Relaxed structures: ScGe2SbTe5

Shear strain was applied to ScGe2SbTe5 between [1-100] and [0001]. The strain is the decrease of the right angle between them, in hundredths of a radian. Indices refer to the conventional cell of the ordered crystal (P3m1). Only the atoms relaxed in the strained cells.

ScGe2SbTe5 (P3m1), +1.5% shear strain between [1-100] and [0001], relaxed in rVV10:
{"group": "Cm", "cell": {"a": 7.419, "b": 4.284, "c": 17.284, "beta": 90.86}, "sites": [["Ge", "2a", 0.1618, 0.5, 0.1054], ["Ge", "2a", 0.328, 0, 0.8986], ["Sb", "2a", 0.0017, 0, 0.3274], ["Sc", "2a", 0.4993, 0.5, 0.6806], ["Te", "2a", 0.0014, 0, 0.9915], ["Te", "2a", 0.1685, 0.5, 0.7829], ["Te", "2a", 0.1731, 0.5, 0.4259], ["Te", "2a", 0.331, 0, 0.5904], ["Te", "2a", 0.3352, 0, 0.1974]]}

ScGe2SbTe5 (P3m1), +3% shear strain between [1-100] and [0001], relaxed in rVV10:
{"group": "Cm", "cell": {"a": 7.42, "b": 4.284, "c": 17.286, "beta": 91.72}, "sites": [["Ge", "2a", 0.159, 0.5, 0.1052], ["Ge", "2a", 0.3231, 0, 0.8987], ["Sb", "2a", 0.0061, 0, 0.3269], ["Sc", "2a", 0.4965, 0.5, 0.6809], ["Te", "2a", 0.0021, 0, 0.9916], ["Te", "2a", 0.168, 0.5, 0.7832], ["Te", "2a", 0.1815, 0.5, 0.4253], ["Te", "2a", 0.326, 0, 0.591], ["Te", "2a", 0.3377, 0, 0.1973]]}

ScGe2SbTe5 (P3m1), +4.5% shear strain between [1-100] and [0001], relaxed in rVV10:
{"group": "Cm", "cell": {"a": 7.421, "b": 4.284, "c": 17.288, "beta": 92.58}, "sites": [["Ge", "2a", 0.1865, 0.5, 0.1036], ["Ge", "2a", 0.3308, 0, 0.8986], ["Sb", "2a", 0.0373, 0, 0.324], ["Sc", "2a", 0.4697, 0.5, 0.6824], ["Te", "2a", 0.1379, 0.5, 0.7856], ["Te", "2a", 0.2038, 0.5, 0.423], ["Te", "2a", 0.2931, 0, 0.5935], ["Te", "2a", 0.3477, 0, 0.1967], ["Te", "2a", 0.4932, 0.5, 0.9925]]}
